Relaxed structures: SrIrCoO6

One point defect at a time was put into SrIrCoO6: O vacancy; O interstitial; H interstitial. The perfect cell has 27 atoms. Its lattice was held, and the atoms relaxed.

SrIrCoO6 (P312), relaxed in r2SCAN:
{"group": "P312", "cell": {"a": 5.05, "c": 5.285}, "sites": [["Co", "1d", "1/3", "2/3", 0.5], ["Ir", "1f", "2/3", "1/3", 0.5], ["O", "6l", 0.0083, 0.3949, 0.6985], ["Sr", "1a", 0, 0, 0]]}

A neutral O vacancy in SrIrCoO6 (P312), 27-atom cell, relaxed in r2SCAN:
26
Lattice="5.0501 0 5.2846 -2.5251 4.3735 5.2846 -2.5251 -4.3735 5.2846" pbc="T T T"
O 1.858 -0.081 3.645
O -0.977 -1.746 3.736
Sr -2.507 -4.321 5.309
Sr 0.018 -0.071 5.353
O -2.122 -0.046 6.742
O -1.509 -2.625 6.844
O 1.009 1.829 6.776
O -1.506 2.622 6.793
O 3.253 -0.064 7.001
O 0.962 -1.495 7.069
Co -2.51 -1.442 7.829
Ir -2.552 1.435 7.875
Ir 2.508 1.508 7.917
Co -0.013 2.926 7.879
Ir 0 -2.917 7.988
Co 2.563 -1.416 8.026
O -3.095 -0.088 8.919
O -0.898 1.611 8.854
O 1.529 2.787 8.926
O -1.21 -1.827 9.042
O 1.513 -2.595 9.07
O 2.179 0.086 9.092
Sr -0.006 -0.07 10.542
O 1.058 -1.824 12.088
O -1.975 0.028 12.156
O 0.851 1.698 12.216

A neutral O vacancy in SrIrCoO6 (P312), 27-atom cell, relaxed in PBEsol:
26
Lattice="5.0503 0 5.2219 -2.5252 4.3737 5.2219 -2.5252 -4.3737 5.2219" pbc="T T T"
O 1.871 -0.087 3.624
O -0.981 -1.74 3.697
Sr -2.499 -4.335 5.233
Sr 0.012 -0.063 5.282
O -2.102 -0.04 6.654
O 0.991 1.825 6.697
O -1.5 2.644 6.714
O -1.545 -2.65 6.783
O 3.253 -0.07 6.902
O 0.958 -1.496 6.978
Co -2.532 -1.451 7.746
Ir -2.543 1.438 7.778
Ir 2.525 1.501 7.801
Co -0.001 2.928 7.795
Ir -0.008 -2.914 7.9
Co 2.561 -1.425 7.929
O -3.1 -0.09 8.82
O -0.889 1.617 8.758
O 1.539 2.772 8.823
O -1.212 -1.817 8.945
O 1.523 -2.591 8.972
O 2.171 0.074 8.979
Sr -0.004 -0.052 10.409
O 1.049 -1.791 11.927
O -1.962 0.025 12.014
O 0.847 1.69 12.065

A neutral O interstitial in SrIrCoO6 (P312), 27-atom cell, spin-polarized, relaxed in PBEsol (doubtful):
28
Lattice="5.0503 0 5.2219 -2.5252 4.3737 5.2219 -2.5252 -4.3737 5.2219" pbc="T T T"
O -1.007 -1.571 3.685
O 1.955 0.035 3.678
O -1.007 1.825 3.766
Sr 0.007 0.078 5.251
O -1.142 -3.041 6.403
O -2.383 -2.475 6.519
O 1.076 -1.614 6.818
O -2.021 0.042 6.839
O 3.036 0.069 6.84
O -1.498 2.754 6.823
O 0.865 1.68 6.907
Ir 0.114 -2.892 7.83
Co 2.549 -1.38 7.887
Co -2.657 -1.338 7.886
Ir -2.541 1.544 7.885
Ir 2.476 1.502 7.945
Co -0.013 2.938 7.919
O -1.057 -1.706 8.724
O 1.612 -2.577 8.972
O 1.954 -0.036 8.955
O -2.995 0.072 9.011
O -1.017 1.834 8.96
O 1.337 2.509 9.086
Sr 2.399 4.204 10.335
Sr -0.026 0.063 10.412
O 0.952 1.814 12.051
O -1.676 -0.087 12.227
O 0.71 -1.331 12.318

A neutral H interstitial in SrIrCoO6 (P312), 27-atom cell, spin-polarized, relaxed in PBEsol:
28
Lattice="5.0503 0 5.2219 -2.5252 4.3737 5.2219 -2.5252 -4.3737 5.2219" pbc="T T T"
O 2.002 -0.006 3.638
O -1.014 -1.674 3.696
O -0.928 1.715 3.699
Sr 4.925 0.003 5.212
Sr -0.004 -0.004 5.253
O -1.631 -2.66 6.815
O 1.002 -1.684 6.828
O 3.075 -0.046 6.815
O -1.493 2.708 6.82
O -1.962 -0.029 6.859
O 0.928 1.659 6.854
Ir -0.056 -2.87 7.85
Co 2.539 -1.484 7.859
Co -2.528 -1.436 7.901
Ir -2.498 1.473 7.902
Ir 2.546 1.451 7.869
Co 0.001 2.883 7.865
O 1.623 -2.699 8.873
O -0.984 -1.618 8.922
O 2.027 -0.062 8.912
O 1.511 2.673 8.912
O -3.031 -0.025 9.015
O -0.938 1.778 8.957
Sr 0.234 0.042 10.453
H -2.403 -0.148 11.077
O -1.854 -0.072 11.899
O 0.982 1.74 12.05
O 1.014 -1.648 12.085

A neutral H interstitial in SrIrCoO6 (P312), 27-atom cell, spin-polarized, relaxed in r2SCAN (second run) (doubtful):
28
Lattice="5.0496 0 5.2846 -2.5248 4.3731 5.2846 -2.5248 -4.3731 5.2846" pbc="T T T"
O -0.965 -1.623 3.729
O 2.027 0.009 3.689
O -0.912 1.676 3.709
Sr 0.006 -0.011 5.316
Sr 4.925 -0.003 5.29
O -1.628 -2.672 6.913
O 0.989 -1.708 6.915
O -1.91 -0.011 6.929
O 3.115 -0.039 6.909
O -1.53 2.774 6.94
O 0.912 1.601 6.966
Ir -0.067 -2.86 7.959
Co 2.533 -1.499 7.968
Co -2.537 -1.423 7.974
Ir 2.549 1.447 7.957
Ir -2.501 1.479 7.982
Co 0.015 2.877 7.971
O 1.643 -2.694 8.967
O -0.985 -1.594 9.006
O 1.985 -0.059 8.997
O -0.91 1.687 9.031
O 1.558 2.701 9.003
O -3.128 0.003 9.051
Sr 0.22 0.052 10.581
H -2.416 -0.17 11.294
O -1.844 -0.081 12.076
O 0.972 -1.62 12.224
O 0.969 1.719 12.196
